Crystal record: Cu2PtAg (Pmmm)

This crystal was derived from Co2PtAg (Pmmm; itself made from CoPt by substitution) by replacing Co by Cu.

How was it computed?
The geometry is from PBE (VASP, 500 eV cutoff) under symmetry constraints. Values from the machine-learned potential MACE-MPA-0 follow a separate relaxation.

Computing times, on virtual CPUs of a shared server
Method | k-points | One run
PBE (VASP) | 15×10×7 | 2.1 min on 1 CPU
r2SCAN (VASP) | 15×10×7 | 2.7 min on 4 CPUs
MACE-MPA-0 | n/a | under 1 s on 1 CPU
One run is the wall time to compute the 4-atom cell from scratch, at fixed geometry with those k-points, plus any analysis of its bands, orbitals and charges, which differs between methods.

The plasma energy is the unscreened one, from the bands' slopes on the Fermi surface, which was sampled on a fine grid of its own, and not on the k-mesh. It is not the plasmon's energy, which is shifted by transitions between bands. Among metals that have been measured, Drude fits to optical data mostly come within 10% of such values for simple and noble metals. They are up to about 40% lower for transition metals and their compounds, and lower still for strongly correlated ones. The mean over directions is a root mean square. Spin-orbit coupling can matter with Pt: in tests on metals with 5d elements, it lowered the plasma energy by 5% typically and 17% at most. The product ρλ of resistivity and mean free path follows from the Fermi surface alone, which was sampled on a fine grid of its own, and not on the k-mesh. It assumes one mean free path λ for all electrons, and gives neither ρ nor λ by itself. The smaller it is, the less resistivity a thin film's or wire's surfaces add. As a guide to real films it is rough: among metals that have been measured, fits to resistivity against thickness match it for some, and are larger for most, at times tenfold. The mean over directions is a harmonic one. Spin-orbit coupling can matter with Pt: in tests on W and Pt, it raised ρλ by 10 to 25%.

Where are the atoms?
The crystal is orthorhombic (Pmmm). Its primitive cell in fractional coordinates:
a, b, c = 2.813, 3.615, 5.657 Å; α, β, γ = 90°, 90°, 90°
Cu 0 0 0.764
Cu 0 0 0.236
Ag 0.5 0.5 0.5
Pt 0.5 0.5 0

What does the calculation predict?
Property | Method and value
Formation energy (eV/atom) | PBE gives −0.052, MACE-MPA-0 gives −0.048
Volume per atom (Å³) | PBE gives 14.38, MACE-MPA-0 gives 14.47
Drude plasma energy (mean over directions), in eV | PBE gives 5.94
Resistivity times mean free path, ρλ (mean over directions), in 10⁻¹⁶ Ω m² | PBE gives 11.2

It has no band gap in PBE, and the states at the Fermi level are mainly Pt d and Cu d.

What is known of its stability?
At 0 K, MACE-MPA-0 finds no imaginary vibration in a supercell of 64 atoms.